Relaxed structures: La2Ir4GeAs3

One point defect at a time was put into La2Ir4GeAs3: Ge-on-As antisite (5-fold site); La vacancy; As interstitial. The perfect cell has 30 atoms. Its lattice was held, and the atoms relaxed.

A neutral Ge-on-As antisite (5-fold site) in La2Ir4GeAs3 (P-4m2), 30-atom cell, relaxed in r2SCAN:
30
Lattice="4.2835 4.2835 0 -8.567 4.2835 0 0 0 10.1424" pbc="T T T"
Ir -2.162 2.142 0.006
Ir -4.283 4.283 0.002
Ir 0 4.302 0.009
Ir -6.405 6.425 0.006
Ir -2.142 6.425 0
Ir -4.283 8.548 0.009
As -6.428 4.287 1.382
As -2.139 4.28 1.382
As 2.142 4.283 1.378
La -4.29 2.147 2.606
La 0 2.142 2.579
La -4.277 6.42 2.606
Ir -6.43 4.286 3.833
Ir -2.137 4.281 3.833
Ir 2.142 4.283 3.832
Ge -2.141 2.141 5.07
Ge 2.141 2.143 5.07
As -4.283 4.283 5.066
As 0.003 4.284 5.071
As 4.281 4.283 5.071
Ge -2.142 6.425 5.068
Ir -4.283 2.143 6.301
Ir 0 2.142 6.31
Ir -4.284 6.424 6.301
La -6.431 4.286 7.546
La -2.136 4.281 7.546
La 2.142 4.283 7.535
As -4.287 2.149 8.749
As -4.28 6.418 8.749
Ge 0 2.142 8.793

A neutral Ge-on-As antisite (5-fold site) in La2Ir4GeAs3 (P-4m2), 30-atom cell, relaxed in PBEsol:
30
Lattice="4.2429 4.2429 0 -8.4858 4.2429 0 0 0 10.1226" pbc="T T T"
Ir -2.14 2.123 0.007
Ir -4.243 4.243 0.002
Ir -0.001 4.261 0.009
Ir -6.346 6.363 0.007
Ir -2.121 6.364 0
Ir -4.242 8.468 0.009
As -6.367 4.246 1.38
As -2.119 4.24 1.38
As 2.121 4.243 1.376
La -4.248 2.125 2.59
La 0 2.121 2.568
La -4.238 6.36 2.59
Ir -6.368 4.245 3.805
Ir -2.118 4.241 3.805
Ir 2.121 4.243 3.802
Ge -2.121 2.12 5.059
Ge 2.121 2.123 5.059
As -4.243 4.243 5.058
As 0.002 4.244 5.06
As 4.241 4.242 5.06
Ge -2.121 6.364 5.059
Ir -4.242 2.122 6.311
Ir 0 2.121 6.314
Ir -4.243 6.363 6.311
La -6.37 4.245 7.539
La -2.116 4.241 7.539
La 2.121 4.243 7.529
As -4.245 2.126 8.734
As -4.241 6.359 8.734
Ge 0 2.121 8.768

A neutral La vacancy in La2Ir4GeAs3 (P-4m2), 30-atom cell, relaxed in r2SCAN:
29
Lattice="4.2835 4.2835 0 -8.567 4.2835 0 0 0 10.1424" pbc="T T T"
Ir -2.154 2.131 0.014
Ir -4.283 4.283 0.005
Ir -6.413 6.436 0.014
Ir -2.142 6.425 0.008
As -6.444 4.299 1.39
As -2.123 4.268 1.39
As 2.142 4.283 1.383
La -4.286 6.444 2.614
La 0.003 6.407 2.614
Ir -6.42 4.294 3.842
Ir -2.147 4.273 3.842
Ir 2.142 4.283 3.828
As -0.003 0.049 5.029
Ge -2.089 2.134 5.049
Ge 2.089 2.149 5.049
As 0.003 4.234 5.029
As -4.283 4.283 5.082
Ge -2.142 6.425 5.067
Ir 0.011 6.395 6.291
Ir -4.295 6.456 6.291
Ir 0 2.142 6.38
La -6.418 4.277 7.532
La -2.149 4.29 7.532
La 2.142 4.283 7.52
As -4.281 2.141 8.765
As 0 2.142 8.802
As -4.286 6.426 8.765
Ir 0.014 4.298 10.141
Ir 4.27 4.269 10.141

A neutral La vacancy in La2Ir4GeAs3 (P-4m2), 30-atom cell, relaxed in PBEsol:
29
Lattice="4.2429 4.2429 0 -8.4858 4.2429 0 0 0 10.1226" pbc="T T T"
Ir -2.13 2.11 0.01
Ir 2.13 2.133 0.01
Ir -4.243 4.243 0.008
Ir -2.121 6.364 0.01
As -2.101 4.226 1.386
As 2.121 4.243 1.385
As -6.385 4.26 1.386
La -4.241 6.376 2.599
La -0.002 6.352 2.599
Ir -2.126 4.235 3.814
Ir 2.121 4.243 3.805
Ir -6.359 4.25 3.814
As -0.003 0.043 5.022
Ge -2.077 2.115 5.04
Ge 2.077 2.128 5.04
As 0.003 4.2 5.022
As -4.243 4.243 5.074
Ge -2.121 6.364 5.061
Ir 0.011 6.334 6.303
Ir -4.254 6.394 6.303
Ir 0 2.121 6.374
La -6.356 4.237 7.527
La -2.13 4.249 7.527
La 2.121 4.243 7.508
As -4.242 2.122 8.748
As -4.243 6.363 8.748
As 0 2.121 8.778
Ir 4.229 4.232 10.119
Ir 0.014 4.254 10.119

A neutral As interstitial in La2Ir4GeAs3 (P-4m2), 30-atom cell, relaxed in r2SCAN:
31
Lattice="4.2835 4.2835 0 -8.567 4.2835 0 0 0 10.1424" pbc="T T T"
Ir 2.142 2.142 0.058
As -6.349 4.109 1.163
As 2.065 4.458 1.163
As -2.142 4.283 1.389
La -4.283 2.142 2.609
La -0.486 2.087 2.562
As 2.142 2.142 2.601
La -3.797 6.48 2.562
Ir 2.092 4.204 3.864
Ir -2.142 4.283 3.889
Ir -6.376 4.363 3.864
As 0 0 5.047
Ge -2.173 2.095 5.108
As -4.267 4.292 5.092
As -0.017 4.275 5.092
Ge -2.111 6.472 5.108
Ge 2.142 2.142 5.304
Ir -4.283 2.142 6.28
Ir -0.031 2.114 6.314
Ir -4.252 6.453 6.314
La -2.142 4.283 7.476
La -6.416 4.283 7.602
La 2.133 4.284 7.602
As -4.283 2.142 8.667
As -0.022 2.127 8.742
As -4.262 6.44 8.742
Ir -2.244 2.31 10.035
Ir -2.039 6.257 10.035
Ir 0 0 10.125
Ir -0.016 4.235 10.09
Ir -4.268 4.332 10.09

A neutral As interstitial in La2Ir4GeAs3 (P-4m2), 30-atom cell, relaxed in PBEsol:
31
Lattice="4.2429 4.2429 0 -8.4858 4.2429 0 0 0 10.1226" pbc="T T T"
Ir 2.121 2.121 0.039
As -6.28 4.077 1.205
As 2.037 4.409 1.205
As -2.121 4.243 1.382
La -4.243 2.121 2.591
La -0.487 2.076 2.569
As 2.121 2.121 2.564
La -3.756 6.41 2.569
Ir 2.066 4.17 3.827
Ir -6.309 4.316 3.827
Ir -2.121 4.243 3.863
As 0 0 5.027
Ge -2.159 2.076 5.094
As -0.018 4.236 5.087
As -4.225 4.25 5.087
Ge -2.084 6.409 5.094
Ge 2.121 2.121 5.278
Ir -4.243 2.121 6.292
Ir -0.035 2.092 6.307
Ir -4.207 6.394 6.307
La -2.121 4.243 7.477
La -6.357 4.241 7.583
La 2.114 4.245 7.583
As -4.243 2.121 8.664
As -0.008 2.108 8.712
As -4.235 6.377 8.712
Ir -2.178 2.249 10.017
Ir -2.065 6.237 10.017
Ir 0 0 10.118
Ir -0.023 4.216 10.074
Ir -4.22 4.27 10.074
